Relaxed structures: V6MnCo

The Mn and Co atoms of V6MnCo were arranged in different patterns on the sites that they share. All patterns used one cell of 24 atoms with 6 of these sites, and the atoms and the lattice relaxed.

V6MnCo (Cmmm), P4/mmm order, relaxed in r2SCAN:
{"group": "Cmmm", "cell": {"a": 5.807, "b": 5.809, "c": 5.802}, "sites": [["Co", "2b", 0, 0.5, 0], ["Mn", "2d", 0, 0, 0.5], ["V", "2a", 0, 0, 0], ["V", "2c", 0, 0.5, 0.5], ["V", "8m", 0.25, 0.25, 0.2528]]}

V6MnCo (Cmmm), P4/mmm order, relaxed in PBEsol:
{"group": "Cmmm", "cell": {"a": 5.771, "b": 5.773, "c": 5.766}, "sites": [["Co", "2b", 0, 0.5, 0], ["Mn", "2d", 0, 0, 0.5], ["V", "2a", 0, 0, 0], ["V", "2c", 0, 0.5, 0.5], ["V", "8m", 0.25, 0.25, 0.2528]]}

V6MnCo (Cmmm), P4/mmm order, relaxed in r2SCAN+rVV10:
{"group": "Cmmm", "cell": {"a": 5.792, "b": 5.794, "c": 5.788}, "sites": [["Co", "2b", 0, 0.5, 0], ["Mn", "2d", 0, 0, 0.5], ["V", "2a", 0, 0, 0], ["V", "2c", 0, 0.5, 0.5], ["V", "8m", 0.25, 0.25, 0.2527]]}

V6MnCo (Cmmm), Cmmm order, relaxed in PBEsol:
{"group": "Cmmm", "cell": {"a": 5.769, "b": 17.308, "c": 5.771}, "sites": [["Co", "2d", 0, 0, 0.5], ["Co", "4i", 0, 0.1664, 0], ["Mn", "2b", 0, 0.5, 0], ["Mn", "4j", 0, 0.333, 0.5], ["V", "2a", 0, 0, 0], ["V", "2c", 0, 0.5, 0.5], ["V", "4i", 0, 0.3318, 0], ["V", "4j", 0, 0.1653, 0.5], ["V", "8m", 0.25, 0.25, 0.2549], ["V", "16r", 0.2466, 0.4167, 0.249]]}

V6MnCo (Cmmm), Cmmm order, relaxed in r2SCAN+rVV10:
{"group": "Cmmm", "cell": {"a": 5.791, "b": 17.368, "c": 5.792}, "sites": [["Co", "2c", 0, 0.5, 0.5], ["Co", "4i", 0, 0.3336, 0], ["Mn", "2a", 0, 0, 0], ["Mn", "4j", 0, 0.167, 0.5], ["V", "2b", 0, 0.5, 0], ["V", "2d", 0, 0, 0.5], ["V", "4i", 0, 0.1682, 0], ["V", "4j", 0, 0.3347, 0.5], ["V", "8m", 0.25, 0.25, 0.255], ["V", "16r", 0.2466, 0.0833, 0.2489]]}

V6MnCo (Amm2), relaxed in PBEsol:
{"group": "Amm2", "cell": {"a": 5.768, "b": 5.768, "c": 17.327}, "sites": [["Co", "2a", 0, 0, 0.1666], ["Co", "2a", 0, 0, 0.8334], ["Co", "2b", 0.5, 0, 0.6668], ["Mn", "2a", 0, 0, 0.5004], ["Mn", "2b", 0.5, 0, 0.0001], ["Mn", "2b", 0.5, 0, 0.3329], ["V", "2a", 0, 0, 0.3332], ["V", "2a", 0, 0, 0.6675], ["V", "2a", 0, 0, 0.9993], ["V", "2b", 0.5, 0, 0.1661], ["V", "2b", 0.5, 0, 0.5007], ["V", "2b", 0.5, 0, 0.8332], ["V", "8f", 0.249, 0.25, 0.0826], ["V", "8f", 0.2518, 0.2482, 0.417], ["V", "8f", 0.2521, 0.2483, 0.2504]]}

V6MnCo (Amm2), relaxed in r2SCAN+rVV10:
{"group": "Amm2", "cell": {"a": 5.788, "b": 5.79, "c": 17.391}, "sites": [["Co", "2a", 0, 0, 0.1666], ["Co", "2a", 0, 0, 0.8333], ["Co", "2b", 0.5, 0, 0.6668], ["Mn", "2a", 0, 0, 0.5004], ["Mn", "2b", 0.5, 0, 0.0001], ["Mn", "2b", 0.5, 0, 0.3329], ["V", "2a", 0, 0, 0.333], ["V", "2a", 0, 0, 0.6676], ["V", "2a", 0, 0, 0.9994], ["V", "2b", 0.5, 0, 0.1662], ["V", "2b", 0.5, 0, 0.5007], ["V", "2b", 0.5, 0, 0.833], ["V", "8f", 0.2489, 0.25, 0.0826], ["V", "8f", 0.2518, 0.2482, 0.4169], ["V", "8f", 0.2521, 0.2483, 0.2504]]}
